Relaxed structures: Ba6RhPd2Au

One point defect at a time was put into Ba6RhPd2Au: Pd vacancy (next to 6 Ba and 1 Rh); Pd interstitial; N interstitial. The perfect cell has 30 atoms. Its lattice was held, and the atoms relaxed.

A neutral Pd vacancy (next to 6 Ba and 1 Rh) in Ba6RhPd2Au (R3), 30-atom cell, relaxed in r2SCAN:
29
Lattice="3.9659 -6.8691 0 -3.9659 -6.8691 0 0 0 -21.5385" pbc="T T T"
Pd 0 -4.579 -20.209
Rh 0 0 -19.75
Ba 1.438 -6.719 -18.192
Ba -2.572 -4.755 -18.192
Ba 1.134 -2.264 -18.192
Au 0 -9.159 -16.455
Ba -1.413 -11.278 -14.29
Ba 2.541 -9.323 -14.29
Ba -1.129 -6.876 -14.29
Rh 0 -4.579 -12.738
Pd 0 -9.159 -12.387
Ba 1.292 -6.714 -10.803
Ba -2.494 -4.631 -10.803
Ba 1.202 -2.393 -10.803
Pd 0 -4.579 -8.86
Au 0 0 -8.742
Ba -1.318 -11.246 -7.101
Ba 2.467 -9.257 -7.101
Ba -1.149 -6.973 -7.101
Pd 0 0 -5.772
Rh 0 -9.159 -5.074
Ba 1.286 -11.492 -3.715
Ba -2.664 -9.106 -3.715
Ba 1.378 -6.878 -3.715
Pd 0 -9.159 -2.089
Au 0 -4.579 -1.662
Ba -1.138 -11.463 -0.071
Ba 2.564 -8.992 -0.071
Ba -1.427 -7.022 -0.071

A neutral Pd vacancy (next to 6 Ba and 1 Rh) in Ba6RhPd2Au (R3), 30-atom cell, relaxed in PBEsol:
29
Lattice="3.8952 -6.7467 0 -3.8952 -6.7467 0 0 0 -20.8532" pbc="T T T"
Pd 0 -4.498 -19.497
Rh 0 0 -19.057
Ba 1.361 -6.666 -17.539
Ba -2.559 -4.592 -17.539
Ba 1.197 -2.235 -17.539
Au 0 -8.996 -15.55
Ba -1.234 -6.573 -13.817
Ba 2.415 -4.529 -13.817
Ba -1.18 -2.391 -13.817
Pd 0 -8.996 -12.49
Rh 0 -4.498 -11.933
Ba 1.265 -11.218 -10.5
Ba -2.557 -8.98 -10.5
Ba 1.292 -6.789 -10.5
Pd 0 -4.498 -8.928
Au 0 0 -8.472
Ba -1.355 -11.034 -6.938
Ba 2.443 -9.149 -6.938
Ba -1.088 -6.803 -6.938
Pd 0 0 -5.615
Rh 0 -8.996 -4.974
Ba 1.264 -11.3 -3.606
Ba -2.627 -8.938 -3.606
Ba 1.363 -6.749 -3.606
Pd 0 -8.996 -2.029
Au 0 -4.498 -1.589
Ba -1.114 -11.272 -0.042
Ba 2.528 -8.822 -0.042
Ba -1.415 -6.893 -0.042

A neutral Pd interstitial in Ba6RhPd2Au (R3), 30-atom cell, relaxed in r2SCAN:
31
Lattice="3.9659 -6.8691 0 -3.9659 -6.8691 0 0 0 -21.5385" pbc="T T T"
Ba -1.086 -11.363 -21.522
Ba 2.452 -8.997 -21.522
Ba -1.366 -7.116 -21.522
Pd 0 -4.579 -20.243
Rh 0 0 -19.929
Pd 0 -9.159 -19.369
Ba 1.523 -6.658 -18.159
Ba -2.561 -4.859 -18.159
Ba 1.039 -2.222 -18.159
Au 0 -9.159 -16.564
Pd 0 0 -16.021
Ba -1.361 -11.332 -14.383
Ba 2.563 -9.251 -14.383
Ba -1.202 -6.894 -14.383
Rh 0 -4.579 -12.628
Pd 0 -9.159 -12.475
Ba 1.265 -6.718 -10.857
Ba -2.485 -4.606 -10.857
Ba 1.22 -2.414 -10.857
Pd 0 -4.579 -8.911
Au 0 0 -8.8
Ba -1.314 -11.257 -7.129
Ba 2.474 -9.247 -7.129
Ba -1.16 -6.972 -7.129
Pd 0 0 -5.772
Rh 0 -9.159 -5.136
Ba 1.368 -6.851 -3.728
Ba -2.651 -4.628 -3.728
Ba 1.283 -2.259 -3.728
Pd 0 -9.159 -2.207
Au 0 -4.579 -1.611

A neutral Pd interstitial in Ba6RhPd2Au (R3), 30-atom cell, relaxed in PBEsol:
31
Lattice="3.8952 -6.7467 0 -3.8952 -6.7467 0 0 0 -20.8532" pbc="T T T"
Ba -1.035 -11.196 -20.778
Ba 2.423 -8.791 -20.778
Ba -1.389 -6.999 -20.778
Pd 0 -4.498 -19.61
Rh 0 0 -18.867
Pd 0 -8.996 -18.622
Ba 1.351 -6.54 -17.504
Ba -2.444 -4.646 -17.504
Ba 1.093 -2.307 -17.504
Pd 0 0 -15.779
Au 0 -8.996 -15.721
Ba -1.301 -6.602 -13.935
Ba 2.473 -4.572 -13.935
Ba -1.172 -2.319 -13.935
Pd 0 -8.996 -12.62
Rh 0 -4.498 -11.918
Ba 1.292 -11.196 -10.568
Ba -2.552 -9.014 -10.568
Ba 1.26 -6.776 -10.568
Pd 0 -4.498 -8.934
Au 0 0 -8.544
Ba -1.341 -11.043 -6.968
Ba 2.444 -9.134 -6.968
Ba -1.102 -6.81 -6.968
Pd 0 0 -5.643
Rh 0 -8.996 -5.01
Ba 1.357 -6.731 -3.608
Ba -2.612 -4.557 -3.608
Ba 1.255 -2.206 -3.608
Pd 0 -8.996 -2.095
Au 0 -4.498 -1.559

A neutral N interstitial in Ba6RhPd2Au (R3), 30-atom cell, relaxed in r2SCAN:
31
Lattice="3.9659 -6.8691 0 -3.9659 -6.8691 0 0 0 -21.5385" pbc="T T T"
Ba -1.003 -11.219 -21.339
Ba 2.286 -8.998 -21.339
Ba -1.283 -7.26 -21.339
Pd 0 -4.579 -20.177
N 0 -9.159 -19.845
Rh 0 0 -19.335
Ba 1.204 -11.2 -18.243
Ba -2.37 -9.181 -18.243
Ba 1.165 -7.095 -18.243
Pd 0 0 -16.522
Au 0 -9.159 -15.779
Ba -1.438 -6.637 -14.394
Ba 2.501 -4.796 -14.394
Ba -1.063 -2.306 -14.394
Pd 0 -9.159 -12.944
Rh 0 -4.579 -12.426
Ba 1.24 -6.853 -10.918
Ba -2.59 -4.516 -10.918
Ba 1.349 -2.368 -10.918
Pd 0 -4.579 -9.148
Au 0 0 -8.837
Ba -1.34 -11.266 -7.157
Ba 2.495 -9.265 -7.157
Ba -1.155 -6.945 -7.157
Pd 0 0 -5.764
Rh 0 -9.159 -5.196
Ba 1.364 -6.827 -3.701
Ba -2.629 -4.637 -3.701
Ba 1.265 -2.274 -3.701
Pd 0 -9.159 -2.3
Au 0 -4.579 -1.471

A neutral N interstitial in Ba6RhPd2Au (R3), 30-atom cell, relaxed in PBEsol:
31
Lattice="3.8952 -6.7467 0 -3.8952 -6.7467 0 0 0 -20.8532" pbc="T T T"
Ba -0.967 -11.046 -20.684
Ba 2.259 -8.808 -20.684
Ba -1.292 -7.133 -20.684
Pd 0 -4.498 -19.518
N 0 -8.996 -19.208
Rh 0 0 -18.758
Ba 1.208 -10.984 -17.644
Ba -2.326 -9.048 -17.644
Ba 1.118 -6.955 -17.644
Pd 0 0 -15.979
Au 0 -8.996 -15.255
Ba -1.418 -6.499 -13.924
Ba 2.442 -4.725 -13.924
Ba -1.024 -2.269 -13.924
Pd 0 -8.996 -12.487
Rh 0 -4.498 -11.953
Ba 1.285 -11.191 -10.55
Ba -2.544 -9.011 -10.55
Ba 1.259 -6.785 -10.55
Pd 0 -4.498 -8.942
Au 0 0 -8.51
Ba -1.342 -11.035 -6.948
Ba 2.437 -9.138 -6.948
Ba -1.095 -6.814 -6.948
Pd 0 0 -5.608
Rh 0 -8.996 -5.077
Ba 1.365 -6.677 -3.587
Ba -2.569 -4.59 -3.587
Ba 1.205 -2.227 -3.587
Pd 0 -8.996 -2.258
Au 0 -4.498 -1.44
